Relaxed structures: Ba2Rh

One point defect at a time was put into Ba2Rh: Rh vacancy; Ba vacancy; H interstitial. The perfect cell has 27 atoms. Its lattice was held, and the atoms relaxed.

Ba2Rh (P-3m1), relaxed in PBEsol (GPAW):
{"group": "P-3m1", "cell": {"a": 4.437, "c": 7.204}, "sites": [["Ba", "2d", "1/3", "2/3", 0.225], ["Rh", "1a", 0, 0, 0]]}

A neutral Rh vacancy in Ba2Rh (P-3m1), 27-atom cell, relaxed in r2SCAN (VASP):
{"group": "R-3m", "cell": {"a": 13.515, "c": 22.352}, "sites": [["Ba", "18h", 0.0993, 0.5496, 0.593], ["Ba", "18h", 0.1094, 0.5547, 0.2592], ["Ba", "18h", 0.1097, 0.2194, 0.2621], ["Rh", "6c", 0, 0, 0.3338], ["Rh", "18f", 0, 0.3229, 0]]}

A neutral Rh vacancy in Ba2Rh (P-3m1), 27-atom cell, relaxed in PBEsol (GPAW):
{"group": "R-3m", "cell": {"a": 13.312, "c": 21.613}, "sites": [["Ba", "18h", 0.1034, 0.5517, 0.5898], ["Ba", "18h", 0.1098, 0.5549, 0.2565], ["Ba", "18h", 0.1103, 0.2206, 0.2596], ["Rh", "6c", 0, 0, 0.3349], ["Rh", "18f", 0, 0.325, 0]]}

A neutral Ba vacancy in Ba2Rh (P-3m1), 27-atom cell, relaxed in r2SCAN (VASP):
{"group": "R3m", "cell": {"a": 13.515, "c": 22.352}, "sites": [["Ba", "3a", 0, 0, 0.2916], ["Ba", "3a", 0, 0, 0.6261], ["Ba", "9b", 0.2124, 0.1062, 0.8168], ["Ba", "9b", 0.2145, 0.1073, 0.1464], ["Ba", "9b", 0.2216, 0.4432, 0.149], ["Ba", "18c", 0.0185, 0.3489, 0.6245], ["Rh", "9b", 0.0667, 0.1334, 0.9108], ["Rh", "9b", 0.1046, 0.5523, 0.2213], ["Rh", "9b", 0.1087, 0.2174, 0.2128]]}

A neutral Ba vacancy in Ba2Rh (P-3m1), 27-atom cell, relaxed in PBEsol (GPAW):
{"group": "R3m", "cell": {"a": 13.312, "c": 21.613}, "sites": [["Ba", "3a", 0, 0, 0.2938], ["Ba", "3a", 0, 0, 0.6265], ["Ba", "9b", 0.2116, 0.1058, 0.8157], ["Ba", "9b", 0.2149, 0.1074, 0.1415], ["Ba", "9b", 0.2219, 0.4437, 0.1437], ["Ba", "18c", 0.0138, 0.3462, 0.6265], ["Rh", "9b", 0.0662, 0.1324, 0.918], ["Rh", "9b", 0.105, 0.5525, 0.2177], ["Rh", "9b", 0.1099, 0.2198, 0.2156]]}

A neutral H interstitial in Ba2Rh (P-3m1), 27-atom cell, relaxed in r2SCAN (VASP):
28
Lattice="0 7.803 7.4508 -6.7576 3.9015 -7.4508 -6.7576 -3.9015 7.4508" pbc="T T T"
Ba -6.758 9.067 -2.068
Ba -6.758 1.448 -1.476
Ba -8.975 5.3 -1.507
Ba -4.54 5.3 -1.507
Ba -11.246 1.233 -1.448
Ba -2.269 1.233 -1.448
Rh -8.701 8.284 -0.027
Rh -4.814 8.284 -0.027
Rh -9.026 0.154 0.097
Rh -4.489 0.154 0.097
Rh -11.311 3.908 0.105
Rh -2.204 3.908 0.105
Rh -6.758 4.104 0.067
Rh -6.758 10.644 0.2
Ba -6.758 6.767 1.64
Ba -9.014 2.732 1.736
Ba -4.502 2.732 1.736
Ba -6.758 1.335 5.875
Ba -9.04 5.362 5.89
Ba -4.475 5.362 5.89
H -6.758 -3.338 7.383
Rh -6.758 3.986 7.497
Ba -9.025 2.72 9.008
Ba -4.491 2.72 9.008
Ba -6.758 -1.224 9.096
Ba -6.758 6.554 9.159
Ba -11.176 6.556 9.277
Ba -2.339 6.556 9.277

A neutral H interstitial in Ba2Rh (P-3m1), 27-atom cell, relaxed in PBEsol (GPAW):
28
Lattice="0 7.6858 7.2045 -6.6561 3.8429 -7.2045 -6.6561 -3.8429 7.2045" pbc="T T T"
Ba -6.656 8.926 -2.177
Ba -11.096 1.19 -1.457
Ba -2.216 1.19 -1.457
Ba -8.838 5.249 -1.51
Ba -4.474 5.249 -1.51
Ba -6.656 1.442 -1.446
Rh -8.548 8.149 -0.08
Rh -4.764 8.149 -0.08
Rh -11.112 3.846 0.054
Rh -2.201 3.846 0.054
Rh -6.656 4.038 0.144
Rh -8.879 0.122 0.163
Rh -4.434 0.122 0.163
Rh -6.656 10.462 0.163
Ba -6.656 6.677 1.676
Ba -8.873 2.703 1.767
Ba -4.439 2.703 1.767
Ba -6.656 1.322 5.616
Ba -8.896 5.292 5.639
Ba -4.416 5.292 5.639
H -6.656 -3.284 7.126
Rh -6.656 3.931 7.225
Ba -8.935 2.692 8.731
Ba -4.377 2.692 8.731
Ba -6.656 -1.248 8.83
Ba -6.656 6.452 8.953
Ba -10.992 6.479 9.073
Ba -2.32 6.479 9.073
